Relaxed structures: AgInTe2

In AgInTe2, a fraction x of the Ag atoms was replaced by Li. Every composition used one cell of 8 atoms with 2 of these sites, and the atoms and the lattice relaxed.

AgInTe2 (I-42d), relaxed in vdW-DF-C09 (SIESTA):
{"group": "I-42d", "cell": {"a": 6.492, "c": 12.865}, "sites": [["Ag", "4a", 0, 0, 0], ["In", "4b", 0, 0, 0.5], ["Te", "8d", 0.2426, 0.25, 0.125]]}

LiAgIn2Te4 (I-4), relaxed in LDA (GPAW):
{"group": "I-4", "cell": {"a": 6.328, "c": 12.51}, "sites": [["Ag", "2c", 0, 0.5, 0.25], ["In", "2b", 0, 0, 0.5], ["In", "2d", 0, 0.5, 0.75], ["Li", "2a", 0, 0, 0], ["Te", "8g", 0.2397, 0.2481, 0.124]]}

LiAgIn2Te4 (I-4), relaxed in vdW-DF-C09 (SIESTA):
{"group": "I-4", "cell": {"a": 6.469, "c": 12.769}, "sites": [["Ag", "2c", 0, 0.5, 0.25], ["In", "2b", 0, 0, 0.5], ["In", "2d", 0, 0.5, 0.75], ["Li", "2a", 0, 0, 0], ["Te", "8g", 0.2412, 0.2467, 0.1234]]}

LiInTe2 (I-42d), relaxed in LDA (GPAW):
{"group": "I-42d", "cell": {"a": 6.321, "c": 12.442}, "sites": [["In", "4b", 0, 0, 0.5], ["Li", "4a", 0, 0, 0], ["Te", "8d", 0.2397, 0.25, 0.125]]}
